Relaxed structures: In2TeS4

Films of In2TeS4 with (100) faces were cut to different thicknesses. Each has the bulk's composition, and bare surfaces. Indices refer to the conventional cell of the ordered crystal (I4/m). The in-plane lattice was held at the bulk's, and all atoms relaxed.

The (100) surface of In2TeS4 (I4/m), 3.6 Å film, relaxed in r2SCAN:
7
Lattice="7.42 0 0 0 6.797 0 0 0 15.6286" pbc="T T F"
S 5.976 0 6.646
S 1.374 3.398 6.657
In 0 1.605 7.814
Te 3.71 3.398 7.814
In 0 5.192 7.814
S 1.444 0 8.983
S 6.046 3.398 8.972

The (100) surface of In2TeS4 (I4/m), 3.6 Å film, relaxed in PBEsol:
7
Lattice="7.2576 0 0 0 6.7399 0 0 0 15.6286" pbc="T T F"
S 1.333 3.37 6.607
S 5.766 0 6.696
In 0 1.595 7.814
Te 3.629 3.37 7.814
In 0 5.145 7.814
S 1.491 0 8.933
S 5.924 3.37 9.022

The (100) surface of In2TeS4 (I4/m), 7.3 Å film, relaxed in r2SCAN:
14
Lattice="7.42 0 0 0 6.797 0 0 0 19.2573" pbc="T T F"
S 6.255 0 6.344
S 1.262 3.398 6.622
In 7.248 1.675 7.762
In 7.248 5.122 7.762
Te 3.555 3.398 7.864
S 6.042 3.398 9.095
S 1.191 0 9.199
S 2.519 3.398 10.059
S 5.088 0 10.162
Te 0.155 0 11.394
In 3.882 1.724 11.495
In 3.882 5.073 11.495
S 2.448 0 12.636
S 4.875 3.398 12.913

The (100) surface of In2TeS4 (I4/m), 7.3 Å film, relaxed in PBEsol:
14
Lattice="7.2576 0 0 0 6.7399 0 0 0 19.2573" pbc="T T F"
S 6.04 0 6.392
S 1.244 3.37 6.611
In 7.098 1.659 7.776
In 7.098 5.081 7.776
Te 3.519 3.37 7.91
S 1.223 0 9.191
S 5.928 3.37 9.164
S 4.958 0 10.093
S 2.405 3.37 10.066
Te 0.11 0 11.347
In 3.788 1.711 11.481
In 3.788 5.029 11.481
S 2.385 0 12.646
S 4.846 3.37 12.865

The (100) surface of In2TeS4 (I4/m), 10.9 Å film, relaxed in r2SCAN:
21
Lattice="7.42 0 0 0 6.797 0 0 0 22.886" pbc="T T F"
S 6.093 0 6.42
S 1.247 3.398 6.645
In 7.256 1.642 7.765
In 7.256 5.154 7.765
Te 3.544 3.398 7.876
S 1.257 0 9.068
S 6.024 3.398 9.111
S 2.472 3.398 10.076
S 5.033 0 10.156
Te 0 0 11.443
In 3.71 1.652 11.443
In 3.71 5.145 11.443
S 2.387 0 12.73
S 4.948 3.398 12.81
S 6.163 0 13.818
S 1.396 3.398 13.775
Te 3.876 3.398 15.01
In 0.164 1.642 15.121
In 0.164 5.154 15.121
S 6.173 3.398 16.241
S 1.327 0 16.466

The (100) surface of In2TeS4 (I4/m), 10.9 Å film, relaxed in PBEsol:
21
Lattice="7.2576 0 0 0 6.7399 0 0 0 22.886" pbc="T T F"
S 5.884 0 6.521
S 1.201 3.37 6.679
In 7.091 1.627 7.839
In 7.091 5.113 7.839
Te 3.484 3.37 7.942
S 1.292 0 9.104
S 5.886 3.37 9.228
S 4.918 0 10.112
S 2.349 3.37 10.104
Te 0 0 11.443
In 3.629 1.641 11.443
In 3.629 5.099 11.443
S 2.34 0 12.774
S 4.909 3.37 12.782
S 1.372 3.37 13.658
S 5.965 0 13.782
Te 3.774 3.37 14.944
In 0.167 1.627 15.047
In 0.167 5.113 15.047
S 6.056 3.37 16.207
S 1.374 0 16.365

The (100) surface of In2TeS4 (I4/m), 14.5 Å film, relaxed in r2SCAN:
28
Lattice="7.42 0 0 0 6.797 0 0 0 26.5148" pbc="T T F"
S 6.201 0 6.277
S 1.314 3.398 6.534
In 7.303 1.658 7.645
In 7.303 5.139 7.645
Te 3.599 3.398 7.809
S 1.264 0 9.02
S 6.088 3.398 8.989
S 2.531 3.398 10.005
S 5.078 0 10.065
Te 0.087 0 11.293
In 3.833 1.681 11.4
In 3.833 5.116 11.4
S 2.436 0 12.622
S 5.017 3.398 12.704
S 6.113 0 13.81
S 1.274 3.398 13.893
In 7.297 1.718 15.115
In 7.297 5.079 15.115
Te 3.623 3.398 15.221
S 6.052 3.398 16.45
S 1.179 0 16.509
S 5.042 0 17.526
S 2.446 3.398 17.495
Te 0.111 0 18.706
In 3.827 1.741 18.87
In 3.827 5.056 18.87
S 2.396 0 19.981
S 4.929 3.398 20.238

The (100) surface of In2TeS4 (I4/m), 14.5 Å film, relaxed in PBEsol:
28
Lattice="7.2576 0 0 0 6.7399 0 0 0 26.5148" pbc="T T F"
S 5.963 0 6.448
S 1.27 3.37 6.629
In 7.135 1.639 7.774
In 7.135 5.101 7.774
Te 3.533 3.37 7.951
S 1.292 0 9.109
S 5.952 3.37 9.165
S 4.924 0 10.098
S 2.388 3.37 10.107
Te 0.033 0 11.367
In 3.707 1.665 11.475
In 3.707 5.075 11.475
S 2.35 0 12.75
S 4.975 3.37 12.727
S 5.911 0 13.788
S 1.279 3.37 13.765
In 7.18 1.705 15.04
In 7.18 5.035 15.04
Te 3.596 3.37 15.147
S 1.241 0 16.408
S 5.963 3.37 16.416
S 4.934 0 17.35
S 2.337 3.37 17.405
Te 0.096 0 18.564
In 3.751 1.731 18.741
In 3.751 5.009 18.741
S 2.359 0 19.886
S 4.924 3.37 20.067
